Relaxed structures: WSeTe

Sheets with different numbers of (100) layers were taken from layered WSeTe, stacked as in the bulk. Indices refer to the conventional cell of the ordered crystal (Pnma). On the hexagonal axes of the simpler crystal in which Se and Te aren't told apart, (100) is of the type {0001}. Each sheet stands free in vacuum, and its atoms and in-plane lattice relaxed.

WSeTe (Pnma), relaxed in PBE+D3(BJ):
{"group": "Pnma", "cell": {"a": 13.564, "b": 3.387, "c": 5.845}, "sites": [["Se", "4c", 0.1301, 0.25, 0.8976], ["Te", "4c", 0.1104, 0.75, 0.3956], ["W", "4c", 0.2496, 0.25, 0.5636]]}

A sheet of WSeTe (Pnma), 1 layer, relaxed in PBE+D3(BJ):
6
Lattice="3.3947 0 0 0 5.8534 0 0 0 16.7863" pbc="T T F"
Te 0.849 3.529 6.494
Se 2.546 0.608 6.772
W 2.546 2.556 8.395
W 0.849 5.483 8.391
Se 0.849 3.535 10.014
Te 2.546 0.602 10.292

A sheet of WSeTe (Pnma), 2 layers, relaxed in PBE+D3(BJ):
12
Lattice="3.3909 0 0 0 5.8489 0 0 0 23.5674" pbc="T T F"
Te 0.848 3.529 6.487
Se 2.543 0.608 6.771
W 2.543 2.561 8.387
W 0.848 5.474 8.391
Se 0.848 3.528 10.018
Te 2.543 0.612 10.28
Te 0.848 5.237 13.288
Se 2.543 2.321 13.549
W 2.543 0.375 15.177
W 0.848 3.287 15.18
Se 0.848 5.241 16.796
Te 2.543 2.32 17.08
